Relaxed structures: CaCo3V4O12

One point defect at a time was put into CaCo3V4O12: V vacancy; Co-on-V antisite. The perfect cell has 40 atoms. Its lattice was held, and the atoms relaxed.

CaCo3V4O12 (Im-3), spin-polarized, relaxed in r2SCAN+rVV10:
{"group": "Im-3", "cell": {"a": 7.299}, "sites": [["Ca", "2a", 0, 0, 0], ["Co", "6b", 0, 0, 0.5], ["O", "24g", 0, 0.1835, 0.3024], ["V", "8c", 0.25, 0.25, 0.25]]}

A neutral V vacancy in CaCo3V4O12 (Im-3), 40-atom cell, spin-polarized, relaxed in r2SCAN:
{"group": "R-3", "cell": {"a": 10.342, "c": 12.666}, "sites": [["Ca", "6c", 0, 0, 0.2747], ["Co", "18f", 0.0228, 0.5349, 0.2325], ["O", "18f", 0.0226, 0.8621, 0.9116], ["O", "18f", 0.029, 0.8438, 0.4128], ["O", "18f", 0.034, 0.7631, 0.2094], ["O", "18f", 0.0424, 0.791, 0.7117], ["V", "3a", 0, 0, 0], ["V", "9d", 0, 0.5, 0.5], ["V", "9e", 0, 0.5, 0]]}

A neutral V vacancy in CaCo3V4O12 (Im-3), 40-atom cell, spin-polarized, relaxed in PBEsol (doubtful):
{"group": "R-3", "cell": {"a": 10.199, "c": 12.491}, "sites": [["Ca", "6c", 0, 0, 0.2869], ["Co", "18f", 0.0053, 0.5063, 0.2416], ["O", "18f", 0.0167, 0.8518, 0.9137], ["O", "18f", 0.0217, 0.8332, 0.4165], ["O", "18f", 0.0388, 0.7821, 0.208], ["O", "18f", 0.0455, 0.7886, 0.703], ["V", "3a", 0, 0, 0], ["V", "9d", 0, 0.5, 0.5], ["V", "9e", 0, 0.5, 0]]}

A neutral V vacancy in CaCo3V4O12 (Im-3), 40-atom cell, spin-polarized, relaxed in r2SCAN+rVV10:
{"group": "R-3", "cell": {"a": 10.322, "c": 12.642}, "sites": [["Ca", "6c", 0, 0, 0.2739], ["Co", "18f", 0.0232, 0.5353, 0.2323], ["O", "18f", 0.0223, 0.8618, 0.9115], ["O", "18f", 0.029, 0.8443, 0.413], ["O", "18f", 0.0342, 0.7635, 0.2093], ["O", "18f", 0.0427, 0.7908, 0.7116], ["V", "3a", 0, 0, 0], ["V", "9d", 0, 0.5, 0.5], ["V", "9e", 0, 0.5, 0]]}

A neutral Co-on-V antisite in CaCo3V4O12 (Im-3), 40-atom cell, spin-polarized, relaxed in r2SCAN:
{"group": "R-3", "cell": {"a": 10.342, "c": 12.666}, "sites": [["Ca", "6c", 0, 0, 0.2566], ["Co", "3b", 0, 0, 0.5], ["Co", "18f", 0.0039, 0.5046, 0.247], ["O", "18f", 0.0223, 0.8585, 0.4125], ["O", "18f", 0.0225, 0.8597, 0.9116], ["O", "18f", 0.0379, 0.7761, 0.7105], ["O", "18f", 0.0385, 0.7766, 0.2115], ["V", "3a", 0, 0, 0], ["V", "9d", 0, 0.5, 0.5], ["V", "9e", 0, 0.5, 0]]}

A neutral Co-on-V antisite in CaCo3V4O12 (Im-3), 40-atom cell, spin-polarized, relaxed in PBEsol (doubtful):
{"group": "R-3", "cell": {"a": 10.199, "c": 12.491}, "sites": [["Ca", "6c", 0, 0, 0.2566], ["Co", "3b", 0, 0, 0.5], ["Co", "18f", 0.0017, 0.4996, 0.2494], ["O", "18f", 0.0154, 0.8531, 0.9123], ["O", "18f", 0.0173, 0.852, 0.4133], ["O", "18f", 0.0422, 0.7789, 0.207], ["O", "18f", 0.0437, 0.7801, 0.7063], ["V", "3a", 0, 0, 0], ["V", "9d", 0, 0.5, 0.5], ["V", "9e", 0, 0.5, 0]]}

A neutral Co-on-V antisite in CaCo3V4O12 (Im-3), 40-atom cell, spin-polarized, relaxed in r2SCAN+rVV10 (doubtful: the run may have ended in a false, metastable or unconverged electronic or spin state):
{"group": "R-3", "cell": {"a": 10.322, "c": 12.642}, "sites": [["Ca", "6c", 0, 0, 0.2544], ["Co", "3b", 0, 0, 0.5], ["Co", "18f", 0.0029, 0.5042, 0.2483], ["O", "18f", 0.0222, 0.86, 0.9121], ["O", "18f", 0.0255, 0.8537, 0.4093], ["O", "18f", 0.0381, 0.7742, 0.2086], ["O", "18f", 0.0413, 0.7823, 0.7107], ["V", "3a", 0, 0, 0], ["V", "9d", 0, 0.5, 0.5], ["V", "9e", 0, 0.5, 0]]}
